Computed properties of CaZnCd2F8 (Immm)

CaZnCd2F8 was derived from MgCdF4 (P2/m; itself made from MgF2 by substitution) by replacing 50% of the Mg by Zn in an ordered pattern, then replacing Mg by Ca.

Structure relaxed by PBEsol in the program VASP. Also run on that structure: the hybrid HSE06@PBE (GPAW). Relaxed separately: the machine-learned potential PET-OMat-S.

Computing times, on virtual CPUs of a shared server
Method | k-points | One run
PBEsol (VASP) | 5×5×5 | not given
HSE06@PBE (GPAW) | 3×3×3 | 2.9 min on 4 CPUs
PET-OMat-S | n/a | under 1 s on 1 CPU
One run is the wall time to compute the 12-atom cell from scratch, at fixed geometry with those k-points, plus any analysis of its bands, orbitals and charges, which differs between methods.

The HSE06@PBE k-mesh misses a band edge, which was reached by a step of 0.08 eV along the PBEsol bands.

Orthorhombic, Immm (No. 71), with a = 6.830 Å, b = 7.109 Å, c = 7.167 Å
F 4j (1/2, 0, 0.206), 4i (0, 0, 0.196), 8n (0.229, 0.314, 0)
Zn 2d (0, 1/2, 0)
Ca 2c (0, 0, 1/2)
Cd 4e (0.251, 0, 0)

Ca has 6 F at 2.18 to 2.28 Å; Zn has 6 F at 2.05 to 2.11 Å; Cd has 6 F at 2.21 to 2.25 Å.

Property | Method and value
Band gap (eV) | PBEsol gives 3.35, HSE06@PBE gives 5.72
Formation energy (eV/atom) | PBEsol gives −2.607
Volume per atom (Å³) | PBEsol gives 14.50, PET-OMat-S gives 15.21

In PBEsol the gap is indirect; the valence edge is mainly F p.

At 0 K, PET-OMat-S finds it unstable, with imaginary vibration at the zone centre (down to 37i cm⁻¹).